Relaxed structures: ZrSiC2

In ZrSiC2, one Zr atom in 8 was replaced by La or Bi. All runs used one cell of 32 atoms, in which the atoms and the lattice relaxed.

La substituting for Zr in ZrSiC2 (P63mc), 1 in 8, relaxed in PBE (VASP):
{"group": "P3m1", "cell": {"a": 6.751, "c": 11.174}, "sites": [["C", "1a", 0, 0, 0.4469], ["C", "1a", 0, 0, 0.9899], ["C", "1b", "1/3", "2/3", 0.772], ["C", "1c", "2/3", "1/3", 0.2676], ["C", "3d", 0.0008, 0.5004, 0.9856], ["C", "3d", 0.1718, 0.3437, 0.2621], ["C", "3d", 0.341, 0.1705, 0.7745], ["C", "3d", 0.5004, 0.0009, 0.4864], ["La", "1a", 0, 0, 0.6662], ["Si", "1b", "1/3", "2/3", 0.9391], ["Si", "1c", "2/3", "1/3", 0.4357], ["Si", "3d", 0.1702, 0.3404, 0.4281], ["Si", "3d", 0.3317, 0.1659, 0.9401], ["Zr", "1a", 0, 0, 0.2027], ["Zr", "3d", 0.5006, 0.0012, 0.6976], ["Zr", "3d", 0.5011, 0.0022, 0.1882]]}

Bi substituting for Zr in ZrSiC2 (P63mc), 1 in 8, relaxed in PBE (VASP):
{"group": "P3m1", "cell": {"a": 6.724, "c": 11.173}, "sites": [["Bi", "1a", 0, 0, 0.681], ["C", "1a", 0, 0, 0.4684], ["C", "1a", 0, 0, 0.9853], ["C", "1b", "1/3", "2/3", 0.7712], ["C", "1c", "2/3", "1/3", 0.2668], ["C", "3d", 0.001, 0.5005, 0.483], ["C", "3d", 0.1667, 0.3333, 0.2644], ["C", "3d", 0.3435, 0.1717, 0.7711], ["C", "3d", 0.5003, 0.0006, 0.9867], ["Si", "1b", "1/3", "2/3", 0.9386], ["Si", "1c", "2/3", "1/3", 0.4346], ["Si", "3d", 0.1699, 0.3397, 0.4309], ["Si", "3d", 0.3329, 0.1664, 0.939], ["Zr", "1a", 0, 0, 0.1901], ["Zr", "3d", 0.0021, 0.5011, 0.6914], ["Zr", "3d", 0.5006, 0.0013, 0.1908]]}
